Relaxed structures: CoSbO4

Films of CoSbO4 with (100) faces were cut to different thicknesses. Each has the bulk's composition, and bare surfaces. Indices refer to the conventional cell of the ordered crystal (I-4m2). The in-plane lattice was held at the bulk's, and all atoms relaxed.

CoSbO4 (I-4m2), spin-polarized, relaxed in PBE (VASP):
{"group": "I-4m2", "cell": {"a": 3.919, "c": 9.34}, "sites": [["Co", "2a", 0, 0, 0], ["O", "4e", 0, 0, 0.203], ["O", "4f", 0, 0.5, 0.5361], ["Sb", "2d", 0, 0.5, 0.75]]}

The (100) surface of CoSbO4 (I-4m2), 3.9 Å film, spin-polarized, relaxed in PBE (VASP):
12
Lattice="3.9194 0 0 0 9.3403 0 0 0 14.9598" pbc="T T F"
O 1.96 2.876 6.101
O 0 5.063 6.3
Co 1.96 4.676 6.517
O 1.96 6.577 6.593
O 0 8.876 6.618
Sb 0 6.958 7.009
Sb 1.96 2.288 7.951
O 1.96 4.206 8.342
Co 0 0.006 8.442
O 0 1.906 8.366
O 1.96 0.393 8.66
O 0 7.546 8.858

The (100) surface of CoSbO4 (I-4m2), 5.9 Å film, spin-polarized, relaxed in PBE (VASP):
18
Lattice="3.9194 0 0 0 9.3403 0 0 0 16.9195" pbc="T T F"
O 0 5.034 6.172
O 1.96 6.596 6.166
O 1.96 2.895 6.501
Co 1.96 4.652 6.531
Sb 0 6.993 6.533
O 0 8.888 6.537
Co 0 0.063 8.46
O 1.96 0.378 8.46
O 0 1.954 8.46
Sb 1.96 2.409 8.46
O 1.96 4.458 8.46
O 0 7.021 8.46
O 1.96 2.895 10.419
Co 1.96 4.652 10.389
Sb 0 6.993 10.387
O 0 8.888 10.383
O 0 5.034 10.747
O 1.96 6.596 10.754

The (100) surface of CoSbO4 (I-4m2), 7.8 Å film, spin-polarized, relaxed in PBE (VASP):
24
Lattice="3.9194 0 0 0 9.3403 0 0 0 18.8793" pbc="T T F"
O 1.96 6.645 6.218
O 1.96 2.934 6.38
O 0 5.087 6.395
Co 1.96 4.721 6.578
Sb 0 7.078 6.635
O 0 8.998 6.574
Sb 1.96 2.274 8.249
O 1.96 0.267 8.443
O 0 1.804 8.423
O 1.96 4.316 8.48
Co 0 9.249 8.515
O 0 7.34 8.575
O 1.96 2.669 10.304
Co 1.96 4.579 10.364
O 0 4.937 10.436
O 0 8.986 10.399
O 1.96 6.474 10.457
Sb 0 6.944 10.63
Sb 1.96 2.407 12.244
Co 0 0.051 12.301
O 1.96 4.327 12.306
O 1.96 0.417 12.484
O 0 7.604 12.499
O 0 1.975 12.661
